Relaxed structures: BaPdNiGa

In BaPdNiGa, every Ga atom was replaced by Al or Si. Each began in the structure of BaPdNiGa, and the atoms and the lattice relaxed within its symmetry.

BaPdNiGa (R3m), relaxed in BEEF-vdW (VASP):
{"group": "R3m", "cell": {"a": 4.381, "c": 16.727}, "sites": [["Ba", "3a", 0, 0, 0.001], ["Ga", "3a", 0, 0, 0.4946], ["Ni", "3a", 0, 0, 0.8101], ["Pd", "3a", 0, 0, 0.1955]]}

BaPdNiGa (R3m), relaxed in LDA (GPAW):
{"group": "R3m", "cell": {"a": 4.23, "c": 16.31}, "sites": [["Ba", "3a", 0, 0, 0.0003], ["Ga", "3a", 0, 0, 0.4957], ["Ni", "3a", 0, 0, 0.8118], ["Pd", "3a", 0, 0, 0.1934]]}

BaPdNiGa (R3m), relaxed in r2SCAN+rVV10 (our DFT code):
{"group": "R3m", "cell": {"a": 4.29, "c": 16.548}, "sites": [["Ba", "3a", 0, 0, 0.0005], ["Ga", "3a", 0, 0, 0.4955], ["Ni", "3a", 0, 0, 0.8124], ["Pd", "3a", 0, 0, 0.1928]]}

BaPdNiAl (R3m), relaxed in PBEsol (our DFT code):
{"group": "R3m", "cell": {"a": 4.281, "c": 16.555}, "sites": [["Al", "3a", 0, 0, 0.4971], ["Ba", "3a", 0, 0, 0.0001], ["Ni", "3a", 0, 0, 0.8108], ["Pd", "3a", 0, 0, 0.1931]]}

BaPdNiAl (R3m), relaxed in BEEF-vdW (VASP):
{"group": "R3m", "cell": {"a": 4.353, "c": 16.943}, "sites": [["Al", "3a", 0, 0, 0.4963], ["Ba", "3a", 0, 0, 0.0011], ["Ni", "3a", 0, 0, 0.8082], ["Pd", "3a", 0, 0, 0.1956]]}

BaPdNiAl (R3m), relaxed in LDA (GPAW):
{"group": "R3m", "cell": {"a": 4.229, "c": 16.499}, "sites": [["Al", "3a", 0, 0, 0.4969], ["Ba", "3a", 0, 0, 0.0003], ["Ni", "3a", 0, 0, 0.8103], ["Pd", "3a", 0, 0, 0.1938]]}

BaPdNiAl (R3m), relaxed in r2SCAN+rVV10 (our DFT code):
{"group": "R3m", "cell": {"a": 4.292, "c": 16.777}, "sites": [["Al", "3a", 0, 0, 0.497], ["Ba", "3a", 0, 0, 0.0003], ["Ni", "3a", 0, 0, 0.8112], ["Pd", "3a", 0, 0, 0.1927]]}

BaPdNiAl (R3m), relaxed in HSE06 (our DFT code):
{"group": "R3m", "cell": {"a": 4.317, "c": 16.803}, "sites": [["Al", "3a", 0, 0, 0.4974], ["Ba", "3a", 0, 0, 0.0002], ["Ni", "3a", 0, 0, 0.8107], ["Pd", "3a", 0, 0, 0.1928]]}

BaPdNiSi (R3m), relaxed in PBEsol (our DFT code):
{"group": "R3m", "cell": {"a": 4.134, "c": 16.7}, "sites": [["Ba", "3a", 0, 0, 0.9985], ["Ni", "3a", 0, 0, 0.1916], ["Pd", "3a", 0, 0, 0.8043], ["Si", "3a", 0, 0, 0.5044]]}

BaPdNiSi (R3m), relaxed in BEEF-vdW (VASP):
{"group": "R3m", "cell": {"a": 4.219, "c": 16.941}, "sites": [["Ba", "3a", 0, 0, 0.9979], ["Ni", "3a", 0, 0, 0.1921], ["Pd", "3a", 0, 0, 0.8034], ["Si", "3a", 0, 0, 0.5053]]}

BaPdNiSi (R3m), relaxed in LDA (GPAW):
{"group": "R3m", "cell": {"a": 4.094, "c": 16.661}, "sites": [["Ba", "3a", 0, 0, 0.0016], ["Ni", "3a", 0, 0, 0.8083], ["Pd", "3a", 0, 0, 0.1959], ["Si", "3a", 0, 0, 0.4954]]}

BaPdNiSi (R3m), relaxed in r2SCAN+rVV10 (our DFT code):
{"group": "R3m", "cell": {"a": 4.153, "c": 16.817}, "sites": [["Ba", "3a", 0, 0, 0.0014], ["Ni", "3a", 0, 0, 0.8093], ["Pd", "3a", 0, 0, 0.195], ["Si", "3a", 0, 0, 0.4955]]}

BaPdNiSi (R3m), relaxed in HSE06 (our DFT code):
{"group": "R3m", "cell": {"a": 4.197, "c": 16.675}, "sites": [["Ba", "3a", 0, 0, 0.9993], ["Ni", "3a", 0, 0, 0.1896], ["Pd", "3a", 0, 0, 0.8068], ["Si", "3a", 0, 0, 0.5031]]}

BaPdNiSi (R3m), held on the lattice of BaPdNiGa, relaxed in r2SCAN (our DFT code):
{"group": "R3m", "cell": {"a": 4.312, "c": 16.678}, "sites": [["Ba", "3a", 0, 0, 0.0001], ["Ni", "3a", 0, 0, 0.8133], ["Pd", "3a", 0, 0, 0.1903], ["Si", "3a", 0, 0, 0.4975]]}

BaPdNiSi (R3m), held on the lattice of BaPdNiGa, relaxed in PBEsol (our DFT code):
{"group": "R3m", "cell": {"a": 4.282, "c": 16.364}, "sites": [["Ba", "3a", 0, 0, 0], ["Ni", "3a", 0, 0, 0.8123], ["Pd", "3a", 0, 0, 0.1912], ["Si", "3a", 0, 0, 0.4977]]}

BaPdNiSi (R3m), held on the lattice of BaPdNiGa, relaxed in BEEF-vdW (VASP):
{"group": "R3m", "cell": {"a": 4.381, "c": 16.729}, "sites": [["Ba", "3a", 0, 0, 0.9994], ["Ni", "3a", 0, 0, 0.1885], ["Pd", "3a", 0, 0, 0.8078], ["Si", "3a", 0, 0, 0.5032]]}

BaPdNiSi (R3m), held on the lattice of BaPdNiGa, relaxed in LDA (GPAW):
{"group": "R3m", "cell": {"a": 4.23, "c": 16.31}, "sites": [["Ba", "3a", 0, 0, 0.0002], ["Ni", "3a", 0, 0, 0.8119], ["Pd", "3a", 0, 0, 0.1917], ["Si", "3a", 0, 0, 0.4975]]}

BaPdNiSi (R3m), held on the lattice of BaPdNiGa, relaxed in r2SCAN+rVV10 (our DFT code):
{"group": "R3m", "cell": {"a": 4.29, "c": 16.549}, "sites": [["Ba", "3a", 0, 0, 0.0003], ["Ni", "3a", 0, 0, 0.8126], ["Pd", "3a", 0, 0, 0.1911], ["Si", "3a", 0, 0, 0.4973]]}

BaPdNiSi (R3m), held on the lattice of BaPdNiGa, relaxed in HSE06 (our DFT code):
{"group": "R3m", "cell": {"a": 4.338, "c": 16.548}, "sites": [["Ba", "3a", 0, 0, 0.9996], ["Ni", "3a", 0, 0, 0.8132], ["Pd", "3a", 0, 0, 0.19], ["Si", "3a", 0, 0, 0.4983]]}
